Relaxed structures: Mg2Ge

In Mg2Ge, a fraction x of the Ge atoms was replaced by Sn. Every composition used one cell of 12 atoms with 4 of these sites, and the atoms and the lattice relaxed.

Mg2Ge (Fm-3m), relaxed in revPBE (SIESTA):
{"group": "Fm-3m", "cell": {"a": 6.492}, "sites": [["Ge", "4a", 0, 0, 0], ["Mg", "8c", 0.25, 0.25, 0.25]]}

Mg8SnGe3 (Pm-3m), relaxed in revPBE (SIESTA):
{"group": "Pm-3m", "cell": {"a": 6.59}, "sites": [["Ge", "3c", 0, 0.5, 0.5], ["Mg", "8g", 0.2545, 0.2545, 0.2545], ["Sn", "1a", 0, 0, 0]]}

Mg4SnGe (P4/mmm), relaxed in SCAN (VASP):
{"group": "P4/mmm", "cell": {"a": 4.629, "c": 6.589}, "sites": [["Ge", "1d", 0.5, 0.5, 0.5], ["Mg", "4i", 0, 0.5, 0.2602], ["Sn", "1a", 0, 0, 0]]}

Mg4SnGe (P4/mmm), relaxed in revPBE (SIESTA):
{"group": "P4/mmm", "cell": {"a": 4.717, "c": 6.709}, "sites": [["Ge", "1d", 0.5, 0.5, 0.5], ["Mg", "4i", 0, 0.5, 0.2593], ["Sn", "1a", 0, 0, 0]]}

Mg8Sn3Ge (Pm-3m), relaxed in revPBE (SIESTA):
{"group": "Pm-3m", "cell": {"a": 6.779}, "sites": [["Ge", "1b", 0.5, 0.5, 0.5], ["Mg", "8g", 0.255, 0.255, 0.255], ["Sn", "3d", 0, 0, 0.5]]}

Mg2Sn (Fm-3m), relaxed in SCAN (VASP):
{"group": "Fm-3m", "cell": {"a": 6.761}, "sites": [["Mg", "8c", 0.25, 0.25, 0.25], ["Sn", "4a", 0, 0, 0]]}

Mg2Sn (Fm-3m), relaxed in revPBE (SIESTA):
{"group": "Fm-3m", "cell": {"a": 6.871}, "sites": [["Mg", "8c", 0.25, 0.25, 0.25], ["Sn", "4a", 0, 0, 0]]}
